Relaxed structures: Nb3Rh

In Nb3Rh, one Nb atom in 24 was replaced by Ti, Hf or Ta. All runs used one cell of 32 atoms, in which the atoms and the lattice relaxed.

Nb3Rh (Pm-3n), relaxed in r2SCAN+SOC:
{"group": "Pm-3n", "cell": {"a": 5.149}, "sites": [["Nb", "6d", 0, 0.25, 0.5], ["Rh", "2a", 0, 0, 0]]}

Ti substituting for Nb in Nb3Rh (Pm-3n), 1 in 24, relaxed in r2SCAN:
{"group": "I-4m2", "cell": {"a": 10.287, "c": 10.278}, "sites": [["Nb", "2a", 0, 0, 0], ["Nb", "2b", 0, 0, 0.5], ["Nb", "2c", 0, 0.5, 0.25], ["Nb", "4e", 0, 0, 0.2498], ["Nb", "4f", 0, 0.5, 0.5005], ["Nb", "16j", 0.1247, 0.2512, 0.6256], ["Nb", "16j", 0.1252, 0.2504, 0.1251], ["Rh", "8i", 0, 0.2493, 0.3752], ["Rh", "8i", 0, 0.2505, 0.8746], ["Ti", "2d", 0, 0.5, 0.75]]}

Ti substituting for Nb in Nb3Rh (Pm-3n), 1 in 24, relaxed in PBEsol:
{"group": "I-4m2", "cell": {"a": 10.21, "c": 10.195}, "sites": [["Nb", "2a", 0, 0, 0], ["Nb", "2b", 0, 0, 0.5], ["Nb", "2c", 0, 0.5, 0.25], ["Nb", "4e", 0, 0, 0.2499], ["Nb", "4f", 0, 0.5, 0.5009], ["Nb", "16j", 0.1248, 0.2511, 0.6256], ["Nb", "16j", 0.1251, 0.2504, 0.125], ["Rh", "8i", 0, 0.2493, 0.3752], ["Rh", "8i", 0, 0.2505, 0.8745], ["Ti", "2d", 0, 0.5, 0.75]]}

Ti substituting for Nb in Nb3Rh (Pm-3n), 1 in 24, relaxed in r2SCAN+SOC:
{"group": "I-4m2", "cell": {"a": 10.287, "c": 10.279}, "sites": [["Nb", "2a", 0, 0, 0], ["Nb", "2b", 0, 0, 0.5], ["Nb", "2c", 0, 0.5, 0.25], ["Nb", "4e", 0, 0, 0.2498], ["Nb", "4f", 0, 0.5, 0.5005], ["Nb", "16j", 0.1247, 0.2512, 0.6256], ["Nb", "16j", 0.1252, 0.2504, 0.1251], ["Rh", "8i", 0, 0.2493, 0.3752], ["Rh", "8i", 0, 0.2505, 0.8746], ["Ti", "2d", 0, 0.5, 0.75]]}

Hf substituting for Nb in Nb3Rh (Pm-3n), 1 in 24, relaxed in r2SCAN:
{"group": "I-4m2", "cell": {"a": 10.304, "c": 10.331}, "sites": [["Hf", "2d", 0, 0.5, 0.75], ["Nb", "2a", 0, 0, 0], ["Nb", "2b", 0, 0, 0.5], ["Nb", "2c", 0, 0.5, 0.25], ["Nb", "4e", 0, 0, 0.2497], ["Nb", "4f", 0, 0.5, 0.0062], ["Nb", "16j", 0.1251, 0.2499, 0.125], ["Nb", "16j", 0.1252, 0.2495, 0.6248], ["Rh", "8i", 0, 0.2485, 0.8752], ["Rh", "8i", 0, 0.2492, 0.3746]]}

Hf substituting for Nb in Nb3Rh (Pm-3n), 1 in 24, relaxed in PBEsol:
{"group": "I-4m2", "cell": {"a": 10.227, "c": 10.248}, "sites": [["Hf", "2d", 0, 0.5, 0.75], ["Nb", "2a", 0, 0, 0], ["Nb", "2b", 0, 0, 0.5], ["Nb", "2c", 0, 0.5, 0.25], ["Nb", "4e", 0, 0, 0.2498], ["Nb", "4f", 0, 0.5, 0.0058], ["Nb", "16j", 0.1251, 0.25, 0.125], ["Nb", "16j", 0.1252, 0.2493, 0.6248], ["Rh", "8i", 0, 0.2485, 0.8752], ["Rh", "8i", 0, 0.2492, 0.3746]]}

Hf substituting for Nb in Nb3Rh (Pm-3n), 1 in 24, relaxed in r2SCAN+SOC:
{"group": "I-4m2", "cell": {"a": 10.304, "c": 10.331}, "sites": [["Hf", "2d", 0, 0.5, 0.75], ["Nb", "2a", 0, 0, 0], ["Nb", "2b", 0, 0, 0.5], ["Nb", "2c", 0, 0.5, 0.25], ["Nb", "4e", 0, 0, 0.2498], ["Nb", "4f", 0, 0.5, 0.0062], ["Nb", "16j", 0.1251, 0.2499, 0.125], ["Nb", "16j", 0.1251, 0.2495, 0.6248], ["Rh", "8i", 0, 0.2486, 0.8752], ["Rh", "8i", 0, 0.2491, 0.3746]]}

Ta substituting for Nb in Nb3Rh (Pm-3n), 1 in 24, relaxed in r2SCAN:
{"group": "I-4m2", "cell": {"a": 10.291, "c": 10.306}, "sites": [["Nb", "2a", 0, 0, 0], ["Nb", "2b", 0, 0, 0.5], ["Nb", "2c", 0, 0.5, 0.25], ["Nb", "4e", 0, 0, 0.25], ["Nb", "4f", 0, 0.5, 0.0018], ["Nb", "16j", 0.1248, 0.2506, 0.6251], ["Nb", "16j", 0.125, 0.2498, 0.125], ["Rh", "8i", 0, 0.2497, 0.3749], ["Rh", "8i", 0, 0.2507, 0.8745], ["Ta", "2d", 0, 0.5, 0.75]]}

Ta substituting for Nb in Nb3Rh (Pm-3n), 1 in 24, relaxed in PBEsol:
{"group": "I-4m2", "cell": {"a": 10.213, "c": 10.228}, "sites": [["Nb", "2a", 0, 0, 0], ["Nb", "2b", 0, 0, 0.5], ["Nb", "2c", 0, 0.5, 0.25], ["Nb", "4e", 0, 0, 0.2499], ["Nb", "4f", 0, 0.5, 0.0019], ["Nb", "16j", 0.1249, 0.2505, 0.6251], ["Nb", "16j", 0.125, 0.2498, 0.125], ["Rh", "8i", 0, 0.2497, 0.3749], ["Rh", "8i", 0, 0.2507, 0.8746], ["Ta", "2d", 0, 0.5, 0.75]]}

Ta substituting for Nb in Nb3Rh (Pm-3n), 1 in 24, relaxed in r2SCAN+SOC:
{"group": "I-4m2", "cell": {"a": 10.291, "c": 10.307}, "sites": [["Nb", "2a", 0, 0, 0], ["Nb", "2b", 0, 0, 0.5], ["Nb", "2c", 0, 0.5, 0.25], ["Nb", "4e", 0, 0, 0.25], ["Nb", "4f", 0, 0.5, 0.0019], ["Nb", "16j", 0.1248, 0.2506, 0.6251], ["Nb", "16j", 0.125, 0.2498, 0.125], ["Rh", "8i", 0, 0.2497, 0.3749], ["Rh", "8i", 0, 0.2508, 0.8745], ["Ta", "2d", 0, 0.5, 0.75]]}
